Relaxed structures: Ru5Rh3Co4

The amount of Pt in Ru5Rh3Co4 was varied, by putting it in place of one Rh atom (site 3 of 3) in cells of 36 and 24 atoms. In each cell the atoms and the lattice relaxed.

Ru5Rh3Co4 (P3m1), spin-polarized, relaxed in r2SCAN:
{"group": "P3m1", "cell": {"a": 2.667, "c": 24.967}, "sites": [["Co", "1a", 0, 0, 0.1179], ["Co", "1a", 0, 0, 0.6286], ["Co", "1a", 0, 0, 0.9653], ["Co", "1c", "2/3", "1/3", 0.0402], ["Rh", "1a", 0, 0, 0.2859], ["Rh", "1c", "2/3", "1/3", 0.5453], ["Rh", "1c", "2/3", "1/3", 0.8819], ["Ru", "1a", 0, 0, 0.4576], ["Ru", "1a", 0, 0, 0.7939], ["Ru", "1c", "2/3", "1/3", 0.1989], ["Ru", "1c", "2/3", "1/3", 0.3742], ["Ru", "1c", "2/3", "1/3", 0.7103]]}

Ru5Rh3Co4 (P3m1), spin-polarized, relaxed in r2SCAN+rVV10:
{"group": "P3m1", "cell": {"a": 2.659, "c": 24.898}, "sites": [["Co", "1a", 0, 0, 0.1178], ["Co", "1a", 0, 0, 0.6286], ["Co", "1a", 0, 0, 0.9653], ["Co", "1c", "2/3", "1/3", 0.0402], ["Rh", "1a", 0, 0, 0.2859], ["Rh", "1c", "2/3", "1/3", 0.5454], ["Rh", "1c", "2/3", "1/3", 0.8819], ["Ru", "1a", 0, 0, 0.4576], ["Ru", "1a", 0, 0, 0.794], ["Ru", "1c", "2/3", "1/3", 0.1988], ["Ru", "1c", "2/3", "1/3", 0.3741], ["Ru", "1c", "2/3", "1/3", 0.7103]]}

Pt substituting for Rh (site 3 of 3) in Ru5Rh3Co4 (P3m1), 11.1% Pt, spin-polarized, relaxed in r2SCAN:
{"group": "P31m", "cell": {"a": 4.623, "c": 25.024}, "sites": [["Co", "1a", 0, 0, 0.959], ["Co", "2b", "1/3", "2/3", 0.9589], ["Co", "3c", 0, 0.6635, 0.0336], ["Co", "3c", 0, 0.667, 0.8816], ["Co", "3c", 0, 0.667, 0.372], ["Pt", "1a", 0, 0, 0.1169], ["Rh", "1a", 0, 0, 0.4552], ["Rh", "2b", "1/3", "2/3", 0.118], ["Rh", "2b", "1/3", "2/3", 0.4551], ["Rh", "3c", 0, 0.6666, 0.7139], ["Ru", "1a", 0, 0, 0.2903], ["Ru", "1a", 0, 0, 0.6259], ["Ru", "1a", 0, 0, 0.8006], ["Ru", "2b", "1/3", "2/3", 0.2906], ["Ru", "2b", "1/3", "2/3", 0.6259], ["Ru", "2b", "1/3", "2/3", 0.8007], ["Ru", "3c", 0, 0.6657, 0.2074], ["Ru", "3c", 0, 0.6666, 0.5428]]}

Pt substituting for Rh (site 3 of 3) in Ru5Rh3Co4 (P3m1), 11.1% Pt, spin-polarized, relaxed in PBEsol:
{"group": "P31m", "cell": {"a": 4.592, "c": 24.817}, "sites": [["Co", "1a", 0, 0, 0.9584], ["Co", "2b", "1/3", "2/3", 0.9584], ["Co", "3c", 0, 0.6645, 0.0337], ["Co", "3c", 0, 0.6667, 0.3716], ["Co", "3c", 0, 0.6668, 0.8818], ["Pt", "1a", 0, 0, 0.117], ["Rh", "1a", 0, 0, 0.4545], ["Rh", "2b", "1/3", "2/3", 0.1179], ["Rh", "2b", "1/3", "2/3", 0.4545], ["Rh", "3c", 0, 0.6666, 0.7144], ["Ru", "1a", 0, 0, 0.2909], ["Ru", "1a", 0, 0, 0.6262], ["Ru", "1a", 0, 0, 0.8017], ["Ru", "2b", "1/3", "2/3", 0.2911], ["Ru", "2b", "1/3", "2/3", 0.6262], ["Ru", "2b", "1/3", "2/3", 0.8017], ["Ru", "3c", 0, 0.6658, 0.207], ["Ru", "3c", 0, 0.6667, 0.5421]]}

Pt substituting for Rh (site 3 of 3) in Ru5Rh3Co4 (P3m1), 11.1% Pt, spin-polarized, relaxed in r2SCAN+rVV10:
{"group": "P31m", "cell": {"a": 4.609, "c": 24.948}, "sites": [["Co", "1a", 0, 0, 0.041], ["Co", "2b", "1/3", "2/3", 0.0412], ["Co", "3c", 0, 0.333, 0.628], ["Co", "3c", 0, 0.3331, 0.1183], ["Co", "3c", 0, 0.3364, 0.9664], ["Pt", "1a", 0, 0, 0.8831], ["Rh", "1a", 0, 0, 0.545], ["Rh", "2b", "1/3", "2/3", 0.545], ["Rh", "2b", "1/3", "2/3", 0.8821], ["Rh", "3c", 0, 0.3334, 0.2861], ["Ru", "1a", 0, 0, 0.1993], ["Ru", "1a", 0, 0, 0.374], ["Ru", "1a", 0, 0, 0.7096], ["Ru", "2b", "1/3", "2/3", 0.1992], ["Ru", "2b", "1/3", "2/3", 0.374], ["Ru", "2b", "1/3", "2/3", 0.7094], ["Ru", "3c", 0, 0.3334, 0.4573], ["Ru", "3c", 0, 0.3344, 0.7927]]}

Pt substituting for Rh (site 3 of 3) in Ru5Rh3Co4 (P3m1), 11.1% Pt, spin-polarized, relaxed in HSE06 (doubtful):
{"group": "P31m", "cell": {"a": 4.65, "c": 25.283}, "sites": [["Co", "1a", 0, 0, 0.9605], ["Co", "2b", "1/3", "2/3", 0.9605], ["Co", "3c", 0, 0.6631, 0.0368], ["Co", "3c", 0, 0.6666, 0.8782], ["Co", "3c", 0, 0.6668, 0.3736], ["Pt", "1a", 0, 0, 0.1204], ["Rh", "1a", 0, 0, 0.4585], ["Rh", "2b", "1/3", "2/3", 0.1217], ["Rh", "2b", "1/3", "2/3", 0.4584], ["Rh", "3c", 0, 0.6666, 0.7091], ["Ru", "1a", 0, 0, 0.289], ["Ru", "1a", 0, 0, 0.6241], ["Ru", "1a", 0, 0, 0.7958], ["Ru", "2b", "1/3", "2/3", 0.2893], ["Ru", "2b", "1/3", "2/3", 0.6241], ["Ru", "2b", "1/3", "2/3", 0.7958], ["Ru", "3c", 0, 0.6652, 0.2096], ["Ru", "3c", 0, 0.6667, 0.5434]]}

Pt substituting for Rh (site 3 of 3) in Ru5Rh3Co4 (P3m1), 16.7% Pt, spin-polarized, relaxed in r2SCAN:
24
Lattice="2.67 0 0 -1.335 2.3123 0 0 0 50.13" pbc="T T T"
Co 1.335 0.771 0.99
Co 0 0 2.929
Ru 1.335 0.771 4.952
Rh 0 0 7.122
Ru 1.335 0.771 9.324
Ru 0 0 11.404
Rh 1.335 0.771 13.597
Co 0 0 15.678
Ru 1.335 0.771 17.719
Ru 0 0 19.781
Pt 1.335 0.771 22.133
Co 0 0 24.286
Co 1.335 0.771 26.155
Co 0 0 28.102
Ru 1.335 0.771 30.125
Rh 0 0 32.293
Ru 1.335 0.771 34.496
Ru 0 0 36.575
Rh 1.335 0.771 38.769
Co 0 0 40.847
Ru 1.335 0.771 42.888
Ru 0 0 44.974
Rh 1.335 0.771 47.169
Co 0 0 49.249

Pt substituting for Rh (site 3 of 3) in Ru5Rh3Co4 (P3m1), 16.7% Pt, spin-polarized, relaxed in PBEsol:
24
Lattice="2.6531 0 0 -1.3265 2.2976 0 0 0 49.6731" pbc="T T T"
Co 1.327 0.766 1.001
Co 0 0 2.901
Ru 1.327 0.766 4.884
Rh 0 0 7.051
Ru 1.327 0.766 9.237
Ru 0 0 11.324
Rh 1.327 0.766 13.491
Co 0 0 15.548
Ru 1.327 0.766 17.551
Ru 0 0 19.613
Pt 1.327 0.766 21.931
Co 0 0 24.067
Co 1.327 0.766 25.928
Co 0 0 27.834
Ru 1.327 0.766 29.815
Rh 0 0 31.982
Ru 1.327 0.766 34.169
Ru 0 0 36.256
Rh 1.327 0.766 38.423
Co 0 0 40.48
Ru 1.327 0.766 42.48
Ru 0 0 44.571
Rh 1.327 0.766 46.742
Co 0 0 48.8

Pt substituting for Rh (site 3 of 3) in Ru5Rh3Co4 (P3m1), 16.7% Pt, spin-polarized, relaxed in r2SCAN+rVV10:
24
Lattice="2.6619 0 0 -1.331 2.3053 0 0 0 49.971" pbc="T T T"
Co 1.331 0.768 0.99
Co 0 0 2.918
Ru 1.331 0.768 4.936
Rh 0 0 7.101
Ru 1.331 0.768 9.295
Ru 0 0 11.373
Rh 1.331 0.768 13.558
Co 0 0 15.63
Ru 1.331 0.768 17.664
Ru 0 0 19.725
Pt 1.331 0.768 22.063
Co 0 0 24.208
Co 1.331 0.768 26.072
Co 0 0 28.006
Ru 1.331 0.768 30.025
Rh 0 0 32.187
Ru 1.331 0.768 34.383
Ru 0 0 36.46
Rh 1.331 0.768 38.646
Co 0 0 40.715
Ru 1.331 0.768 42.749
Ru 0 0 44.834
Rh 1.331 0.768 47.021
Co 0 0 49.093
